Relaxed structures: Y2ScGaN4

In Y2ScGaN4, every Sc atom was replaced by Al or In. Each began in the structure of Y2ScGaN4, and the atoms and the lattice relaxed within its symmetry.

Y2AlGaN4 (R3m), unstable to distortion according to a learned potential, relaxed in PBEsol:
{"group": "R3m", "cell": {"a": 3.219, "c": 30.991}, "sites": [["Al", "3a", 0, 0, 0.2459], ["Ga", "3a", 0, 0, 0.5038], ["N", "3a", 0, 0, 0.1339], ["N", "3a", 0, 0, 0.375], ["N", "3a", 0, 0, 0.6154], ["N", "3a", 0, 0, 0.8771], ["Y", "3a", 0, 0, 0.7547], ["Y", "3a", 0, 0, 0.9943]]}

Y2AlGaN4 (R3m), held on the lattice of Y2ScGaN4, relaxed in PBEsol:
{"group": "R3m", "cell": {"a": 3.287, "c": 31.434}, "sites": [["Al", "3a", 0, 0, 0.246], ["Ga", "3a", 0, 0, 0.5034], ["N", "3a", 0, 0, 0.1333], ["N", "3a", 0, 0, 0.3751], ["N", "3a", 0, 0, 0.6161], ["N", "3a", 0, 0, 0.8773], ["Y", "3a", 0, 0, 0.7544], ["Y", "3a", 0, 0, 0.9944]]}
